Relaxed structures: V5Cr

In V5Cr, a fraction x of the V atoms was replaced by Nb. Every composition used one cell of 6 atoms with 5 of these sites, and the atoms and the lattice relaxed.

V5Cr (Cmmm), relaxed in r2SCAN-L (VASP):
{"group": "Cmmm", "cell": {"a": 4.187, "b": 12.637, "c": 2.947}, "sites": [["Cr", "2c", 0, 0.5, 0.5], ["V", "2a", 0, 0, 0], ["V", "4i", 0, 0.3401, 0], ["V", "4j", 0, 0.1691, 0.5]]}

V5Cr (Cmmm), relaxed in HSEsol (our DFT code) (doubtful: it relaxed to a cell whose proportions differ from the given one's by over 8%):
{"group": "Cmmm", "cell": {"a": 3.875, "b": 13.049, "c": 2.939}, "sites": [["Cr", "2c", 0, 0.5, 0.5], ["V", "2a", 0, 0, 0], ["V", "4i", 0, 0.3427, 0], ["V", "4j", 0, 0.1714, 0.5]]}

Nb2V3Cr (Cmmm), relaxed in PBEsol (our DFT code):
{"group": "Cmmm", "cell": {"a": 4.405, "b": 12.667, "c": 3.057}, "sites": [["Cr", "2c", 0, 0.5, 0.5], ["Nb", "4i", 0, 0.3397, 0], ["V", "2a", 0, 0, 0], ["V", "4j", 0, 0.1591, 0.5]]}

Nb3V2Cr (Cmmm), relaxed in PBEsol (our DFT code):
{"group": "Cmmm", "cell": {"a": 4.329, "b": 13.36, "c": 3.105}, "sites": [["Cr", "2c", 0, 0.5, 0.5], ["Nb", "2a", 0, 0, 0], ["Nb", "4i", 0, 0.3369, 0], ["V", "4j", 0, 0.1683, 0.5]]}

Nb3V2Cr (Cmmm), relaxed in r2SCAN-L (VASP):
{"group": "Cmmm", "cell": {"a": 4.347, "b": 13.569, "c": 3.145}, "sites": [["Cr", "2c", 0, 0.5, 0.5], ["Nb", "2a", 0, 0, 0], ["Nb", "4i", 0, 0.3379, 0], ["V", "4j", 0, 0.1695, 0.5]]}

Nb3V2Cr (Cmmm), relaxed in HSEsol (our DFT code):
{"group": "Cmmm", "cell": {"a": 4.179, "b": 13.688, "c": 3.12}, "sites": [["Cr", "2c", 0, 0.5, 0.5], ["Nb", "2a", 0, 0, 0], ["Nb", "4i", 0, 0.3397, 0], ["V", "4j", 0, 0.1724, 0.5]]}

Nb3V2Cr (Cmmm), relaxed in HSE06 (our DFT code):
{"group": "Cmmm", "cell": {"a": 4.206, "b": 13.817, "c": 3.147}, "sites": [["Cr", "2c", 0, 0.5, 0.5], ["Nb", "2a", 0, 0, 0], ["Nb", "4i", 0, 0.3401, 0], ["V", "4j", 0, 0.1729, 0.5]]}

Nb4VCr (Amm2), relaxed in PBEsol (our DFT code):
{"group": "Amm2", "cell": {"a": 3.156, "b": 4.561, "c": 13.133}, "sites": [["Cr", "2b", 0.5, 0, 0.4971], ["Nb", "2a", 0, 0, 0.3422], ["Nb", "2a", 0, 0, 0.6625], ["Nb", "2a", 0, 0, 0.9952], ["Nb", "2b", 0.5, 0, 0.1669], ["V", "2b", 0.5, 0, 0.836]]}

Nb5Cr (Cmmm), relaxed in r2SCAN-L (VASP):
{"group": "Cmmm", "cell": {"a": 4.701, "b": 13.417, "c": 3.244}, "sites": [["Cr", "2c", 0, 0.5, 0.5], ["Nb", "2a", 0, 0, 0], ["Nb", "4i", 0, 0.3442, 0], ["Nb", "4j", 0, 0.1659, 0.5]]}

Nb5Cr (Cmmm), relaxed in HSEsol (our DFT code):
{"group": "Cmmm", "cell": {"a": 4.701, "b": 13.139, "c": 3.192}, "sites": [["Cr", "2c", 0, 0.5, 0.5], ["Nb", "2a", 0, 0, 0], ["Nb", "4i", 0, 0.3471, 0], ["Nb", "4j", 0, 0.1661, 0.5]]}
